Relaxed structures: Cd2SSe

In Cd2SSe, every Cd atom was replaced by Mg or Pb. Each began in the structure of Cd2SSe, and the atoms and the lattice relaxed within its symmetry.

Cd2SSe (P3m1), relaxed in PBEsol (VASP):
{"group": "P3m1", "cell": {"a": 4.215, "c": 6.884}, "sites": [["Cd", "1a", 0, 0, 0.0118], ["Cd", "1b", "1/3", "2/3", 0.4898], ["S", "1a", 0, 0, 0.3789], ["Se", "1b", "1/3", "2/3", 0.8736]]}

Cd2SSe (P3m1), relaxed in RPBE (ABINIT):
{"group": "P3m1", "cell": {"a": 4.348, "c": 7.095}, "sites": [["Cd", "1a", 0, 0, 0.0109], ["Cd", "1b", "1/3", "2/3", 0.4903], ["S", "1a", 0, 0, 0.3782], ["Se", "1b", "1/3", "2/3", 0.8745]]}

Mg2SSe (P3m1), relaxed in PBEsol (VASP):
{"group": "P3m1", "cell": {"a": 4.119, "c": 6.606}, "sites": [["Mg", "1a", 0, 0, 0.0107], ["Mg", "1b", "1/3", "2/3", 0.4858], ["S", "1a", 0, 0, 0.3812], ["Se", "1b", "1/3", "2/3", 0.8763]]}

Mg2SSe (P3m1), relaxed in RPBE (ABINIT):
{"group": "P3m1", "cell": {"a": 4.195, "c": 6.75}, "sites": [["Mg", "1a", 0, 0, 0.0109], ["Mg", "1b", "1/3", "2/3", 0.4866], ["S", "1a", 0, 0, 0.38], ["Se", "1b", "1/3", "2/3", 0.8765]]}
